Relaxed structures: Li2YO6I

In Li2YO6I, one I atom in 4 was replaced by Cl or Te. All runs used one cell of 40 atoms, in which the atoms and the lattice relaxed.

Li2YO6I (R-3), relaxed in PBEsol:
{"group": "R-3", "cell": {"a": 5.143, "c": 15.122}, "sites": [["I", "3b", 0, 0, 0.5], ["Li", "6c", 0, 0, 0.199], ["O", "18f", 0.02, 0.644, 0.2372], ["Y", "3a", 0, 0, 0]]}

Li2YO6I (R-3), relaxed in r2SCAN+D3(BJ):
{"group": "R-3", "cell": {"a": 5.117, "c": 15.105}, "sites": [["I", "3b", 0, 0, 0.5], ["Li", "6c", 0, 0, 0.1992], ["O", "18f", 0.0192, 0.3107, 0.5703], ["Y", "3a", 0, 0, 0]]}

Cl substituting for I in Li2YO6I (R-3), 1 in 4, relaxed in r2SCAN:
{"group": "R-3", "cell": {"a": 10.138, "c": 15.085}, "sites": [["Cl", "3b", 0, 0, 0.5], ["I", "9d", 0, 0.5, 0.5], ["Li", "6c", 0, 0, 0.1979], ["Li", "18f", 0.0151, 0.5079, 0.1974], ["O", "18f", 0.006, 0.3534, 0.4275], ["O", "18f", 0.0105, 0.8228, 0.7623], ["O", "18f", 0.0155, 0.1768, 0.9019], ["O", "18f", 0.0194, 0.8732, 0.4361], ["Y", "3a", 0, 0, 0], ["Y", "9e", 0, 0.5, 0]]}

Cl substituting for I in Li2YO6I (R-3), 1 in 4, relaxed in PBEsol:
{"group": "R-3", "cell": {"a": 10.147, "c": 15.028}, "sites": [["Cl", "3b", 0, 0, 0.5], ["I", "9d", 0, 0.5, 0.5], ["Li", "6c", 0, 0, 0.198], ["Li", "18f", 0.0156, 0.5076, 0.1977], ["O", "18f", 0.0064, 0.3528, 0.427], ["O", "18f", 0.0095, 0.8222, 0.7616], ["O", "18f", 0.0149, 0.1756, 0.9024], ["O", "18f", 0.021, 0.8742, 0.4358], ["Y", "3a", 0, 0, 0], ["Y", "9e", 0, 0.5, 0]]}

Cl substituting for I in Li2YO6I (R-3), 1 in 4, relaxed in r2SCAN+D3(BJ):
{"group": "R-3", "cell": {"a": 10.097, "c": 15.026}, "sites": [["Cl", "3b", 0, 0, 0.5], ["I", "9d", 0, 0.5, 0.5], ["Li", "6c", 0, 0, 0.1978], ["Li", "18f", 0.0152, 0.5076, 0.1974], ["O", "18f", 0.0049, 0.3525, 0.4273], ["O", "18f", 0.0108, 0.8239, 0.762], ["O", "18f", 0.0146, 0.1769, 0.9021], ["O", "18f", 0.0192, 0.873, 0.436], ["Y", "3a", 0, 0, 0], ["Y", "9e", 0, 0.5, 0]]}

Te substituting for I in Li2YO6I (R-3), 1 in 4, spin-polarized, relaxed in r2SCAN:
{"group": "R-3", "cell": {"a": 10.304, "c": 15.166}, "sites": [["I", "9d", 0, 0.5, 0.5], ["Li", "6c", 0, 0, 0.1997], ["Li", "18f", 0.0019, 0.5012, 0.7991], ["O", "18f", 0.0086, 0.8516, 0.4284], ["O", "18f", 0.0108, 0.3224, 0.764], ["O", "18f", 0.0119, 0.8235, 0.7632], ["O", "18f", 0.0229, 0.1781, 0.9038], ["Te", "3b", 0, 0, 0.5], ["Y", "3a", 0, 0, 0], ["Y", "9e", 0, 0.5, 0]]}

Te substituting for I in Li2YO6I (R-3), 1 in 4, spin-polarized, relaxed in PBEsol:
{"group": "R-3", "cell": {"a": 10.311, "c": 15.125}, "sites": [["I", "9d", 0, 0.5, 0.5], ["Li", "6c", 0, 0, 0.1995], ["Li", "18f", 0.0009, 0.5009, 0.7993], ["O", "18f", 0.0099, 0.322, 0.7633], ["O", "18f", 0.0104, 0.8516, 0.4281], ["O", "18f", 0.0108, 0.8228, 0.7626], ["O", "18f", 0.0222, 0.1768, 0.9041], ["Te", "3b", 0, 0, 0.5], ["Y", "3a", 0, 0, 0], ["Y", "9e", 0, 0.5, 0]]}

Te substituting for I in Li2YO6I (R-3), 1 in 4, spin-polarized, relaxed in r2SCAN+D3(BJ):
{"group": "R-3", "cell": {"a": 10.264, "c": 15.106}, "sites": [["I", "9d", 0, 0.5, 0.5], ["Li", "6c", 0, 0, 0.1997], ["Li", "18f", 0.0017, 0.5011, 0.7992], ["O", "18f", 0.0077, 0.8508, 0.4282], ["O", "18f", 0.0101, 0.3543, 0.4305], ["O", "18f", 0.012, 0.8244, 0.763], ["O", "18f", 0.0223, 0.1783, 0.904], ["Te", "3b", 0, 0, 0.5], ["Y", "3a", 0, 0, 0], ["Y", "9e", 0, 0.5, 0]]}
